SrPbV2O6 (Amm2)

The starting structure is that of CaPbTi2O6 (Amm2), with Ti replaced by V, and Ca replaced by Sr.

VASP relaxed the atoms and the lattice in PBE+U, with PBE PAW potentials (O, V_pv, Sr_sv, Pb_d), a 520 eV cutoff, Gaussian smearing of 0.05 eV, U = 3.25 eV on V d and 4×4×3 k-points along the computed cell's own vectors. r2SCAN was run once at that geometry, with no U, from the same starting spins. The spins are collinear and spin–orbit coupling is left out, so no moment has an orbital part. An atom's moment is the part within a sphere round it, so the atoms' moments needn't add up to the cell's. In a test, such moments on V to Ni lay typically 0.2 to 0.4 μB from measured ordered moments. In a test, a search of spin orders like the one below ended with antiparallel spins for three in four known antiferromagnets, and with parallel ones for seven in eight ferromagnets.

Computing times, on virtual CPUs of a shared server
Method | k-points | Work | Runs | Total CPU time
PBE+U (VASP) | 4×4×3 | 1 cell of 20 atoms, relaxed | 8 | 2.8 h
r2SCAN (VASP) | 4×4×3 | 1 cell of 20 atoms, fixed geometry | 1 | 45 min
A total includes any relaxation, mostly from another method's geometry, and further runs for band edges, spin states, other properties or references, whose cells and meshes can differ.

The PBE+U formation energy is against the pure elements, each relaxed by the same method but with no U on V. It includes the fitted corrections of Wang et al. (2021) that the Materials Project uses: −0.687 eV for each O and −1.700 eV for each V. In a test on known compounds, such values lay typically 0.05 eV per atom from measured enthalpies, and over 0.18 in one case of ten. It doesn't show whether the crystal is stable against other compounds.

The crystal is orthorhombic (Amm2). Its 20-atom cell in extended XYZ format, in Å:
20
Lattice="0 3.8032 4.8056 0 -3.8032 4.8056 7.656 0 0" pbc="T T T"
O 1.914 -2.164 5.285
O 1.914 2.164 5.285
O 0 1.858 2.747
O 0 -1.858 2.747
O 1.914 0 2.871
O 1.914 0 7.441
O 5.742 -2.164 5.285
O 5.742 2.164 5.285
O 3.828 1.858 2.747
O 3.828 -1.858 2.747
O 5.742 0 2.871
O 5.742 0 7.441
V 1.914 -1.906 6.98
V 1.914 1.906 6.98
V 5.742 -1.906 6.98
V 5.742 1.906 6.98
Sr 0 0 9.146
Sr 3.828 0 9.146
Pb 0 0 4.264
Pb 3.828 0 4.264

Spin moments in μB, in the same order of atoms:
PBE+U: −0.07 0.07 0.00 0.00 0.00 0.00 0.07 −0.07 0.00 0.00 0.00 0.00 1.01 −1.01 −1.01 1.01 0.00 0.00 0.00 0.00
r2SCAN: −0.08 0.08 0.00 0.00 0.00 0.00 0.08 −0.08 0.00 0.00 0.00 0.00 0.96 −0.96 −0.96 0.96 0.00 0.00 0.00 0.00

Net spin moment of the 20-atom cell: PBE+U gives 0.00 μB, r2SCAN gives 0.00 μB
Formation energy: PBE+U gives −2.503 eV/atom
Volume: PBE+U gives 13.99 Å³ per atom

In PBE+U the state given has antiparallel spins that cancel, and a gap at the computed k-points. Its spins started with sizes of 3 μB on V. The cell was doubled to hold this order. The crystal was first relaxed from a start with parallel spins, and two other patterns of signs were then tried at that geometry. The lower lay 13 meV per atom of V below the first state, so it was relaxed in its turn and is the one given. The first had parallel spins, with a net moment of 4.00 μB for this cell. An order that wasn't tried may lie lower. The relaxation kept the symmetry of the atoms and their starting spins. Any distortions of under 0.02 Å were then averaged out.